Relaxed structures: Mg2SnSiN4

The amount of P in Mg2SnSiN4 was varied, by putting it in place of one N atom in cells of 40, 16 and 8 atoms. In each cell the atoms and the lattice relaxed.

Mg2SnSiN4 (I-42m), relaxed in vdW-DF-cx (Quantum ESPRESSO):
{"group": "I-42m", "cell": {"a": 4.521, "c": 9.545}, "sites": [["Mg", "4d", 0, 0.5, 0.25], ["N", "8i", 0.2194, 0.2194, 0.6139], ["Si", "2b", 0, 0, 0.5], ["Sn", "2a", 0, 0, 0]]}

Mg2SnSiN4 (I-42m), relaxed in r2SCAN+rVV10 (our DFT code):
{"group": "I-42m", "cell": {"a": 4.503, "c": 9.466}, "sites": [["Mg", "4d", 0, 0.5, 0.25], ["N", "8i", 0.2196, 0.2196, 0.6136], ["Si", "2b", 0, 0, 0.5], ["Sn", "2a", 0, 0, 0]]}

P substituting for N in Mg2SnSiN4 (I-42m), 12.5% P, relaxed in HSE06 (our DFT code):
16
Lattice="-2.3743 2.3743 4.913 2.285 -2.285 4.8285 4.6023 4.6023 0" pbc="T T T"
Sn 0.046 -0.046 0.121
N 1.295 1.354 1.102
N 3.249 3.307 1.102
Mg -0.027 2.324 2.515
Mg 2.278 4.629 2.515
P 0.952 -0.952 3.578
N 3.591 1.011 3.738
N 0.97 3.632 3.846
N -1.108 1.108 3.913
Sn 2.314 2.288 4.807
Si -0.163 0.163 5.041
N 1.012 1.098 5.991
N 3.505 3.59 5.991
Mg 0.121 2.519 7.145
Mg 2.083 4.481 7.145
Si 2.21 2.393 9.728

P substituting for N in Mg2SnSiN4 (I-42m), 12.5% P, relaxed in PBEsol (our DFT code):
16
Lattice="-2.3788 2.3788 4.9304 2.2852 -2.2852 4.8415 4.6112 4.6112 0" pbc="T T T"
Sn 0.038 -0.038 0.119
N 1.297 1.364 1.111
N 3.247 3.314 1.111
Mg -0.023 2.324 2.528
Mg 2.287 4.634 2.528
P 0.94 -0.94 3.579
N 3.601 1.01 3.738
N -1.113 1.113 3.922
N 0.97 3.641 3.856
Sn 2.322 2.29 4.821
Si -0.168 0.168 5.061
N 1.015 1.095 6.018
N 3.516 3.597 6.018
Mg 0.121 2.525 7.163
Mg 2.087 4.49 7.163
Si 2.212 2.4 9.758

P substituting for N in Mg2SnSiN4 (I-42m), 12.5% P, relaxed in r2SCAN (our DFT code):
16
Lattice="-2.3797 2.3797 4.9125 2.2912 -2.2912 4.8289 4.6181 4.6181 0" pbc="T T T"
Sn 0.047 -0.047 0.125
N 1.304 1.363 1.108
N 3.255 3.314 1.108
Mg -0.027 2.333 2.513
Mg 2.285 4.645 2.513
P 0.958 -0.958 3.578
N 3.607 1.011 3.733
N 0.97 3.648 3.84
N -1.108 1.108 3.907
Sn 2.322 2.296 4.805
Si -0.162 0.162 5.037
N 1.012 1.097 5.993
N 3.521 3.607 5.993
Mg 0.123 2.525 7.145
Mg 2.093 4.495 7.145
Si 2.218 2.4 9.73

P substituting for N in Mg2SnSiN4 (I-42m), 12.5% P, relaxed in r2SCAN+rVV10 (our DFT code):
16
Lattice="-2.3754 2.3754 4.9037 2.2862 -2.2862 4.8193 4.6096 4.6096 0" pbc="T T T"
Sn 0.045 -0.045 0.126
N 1.3 1.362 1.107
N 3.247 3.31 1.107
Mg -0.026 2.327 2.51
Mg 2.282 4.636 2.51
P 0.954 -0.954 3.567
N 3.6 1.009 3.723
N 0.969 3.641 3.833
N -1.108 1.108 3.899
Sn 2.319 2.29 4.796
Si -0.162 0.162 5.029
N 1.011 1.095 5.984
N 3.514 3.598 5.984
Mg 0.124 2.521 7.13
Mg 2.088 4.486 7.13
Si 2.213 2.397 9.711

P substituting for N in Mg2SnSiN4 (I-42m), 25% P, relaxed in HSE06 (our DFT code):
8
Lattice="-4.7769 0.0775 0.0899 -0.0775 4.7769 0.0899 -2.2542 -2.4452 -4.9651" pbc="T T T"
Si -4.816 0.117 -4.713
Sn -7.002 2.302 -4.747
N -5.748 -1.026 -3.721
N -3.673 1.049 -3.721
Mg -2.444 -0.221 -2.57
Mg -4.555 2.522 -2.48
P -1.373 1.373 -1.18
N -3.504 3.504 -0.886

P substituting for N in Mg2SnSiN4 (I-42m), 25% P, relaxed in PBEsol (our DFT code):
8
Lattice="-4.7838 0.071 0.0959 -0.071 4.7838 0.0959 -2.255 -2.4578 -4.9742" pbc="T T T"
Si -4.819 0.106 -4.713
Sn -7.006 2.293 -4.747
N -5.749 -1.039 -3.713
N -3.674 1.036 -3.713
Mg -2.44 -0.236 -2.571
Mg -4.548 2.511 -2.475
P -1.383 1.383 -1.187
N -3.503 3.503 -0.889

P substituting for N in Mg2SnSiN4 (I-42m), 25% P, relaxed in r2SCAN (our DFT code):
8
Lattice="-4.7905 0.071 0.0897 -0.071 4.7905 0.0897 -2.2643 -2.4552 -4.9662" pbc="T T T"
Si -4.829 0.11 -4.715
Sn -7.019 2.3 -4.747
N -5.762 -1.031 -3.717
N -3.689 1.042 -3.717
Mg -2.452 -0.224 -2.57
Mg -4.566 2.523 -2.48
P -1.375 1.375 -1.184
N -3.506 3.506 -0.893

P substituting for N in Mg2SnSiN4 (I-42m), 25% P, relaxed in vdW-DF-cx (Quantum ESPRESSO):
8
Lattice="-4.7982 0.0687 0.095 -0.0687 4.7982 0.095 -2.2642 -2.4653 -4.9873" pbc="T T T"
Sn -7.029 2.299 -4.763
Si -4.833 0.103 -4.727
N -5.766 -1.041 -3.72
N -3.688 1.036 -3.72
Mg -2.449 -0.237 -2.577
Mg -4.562 2.517 -2.482
P -1.387 1.387 -1.194
N -3.51 3.51 -0.896

P substituting for N in Mg2SnSiN4 (I-42m), 25% P, relaxed in r2SCAN+rVV10 (our DFT code):
8
Lattice="-4.7815 0.0709 0.0907 -0.0709 4.7815 0.0907 -2.2588 -2.4518 -4.9549" pbc="T T T"
Si -4.819 0.108 -4.703
Sn -7.005 2.295 -4.734
N -5.751 -1.031 -3.705
N -3.68 1.04 -3.705
Mg -2.447 -0.227 -2.563
Mg -4.554 2.518 -2.472
P -1.374 1.374 -1.183
N -3.5 3.5 -0.891
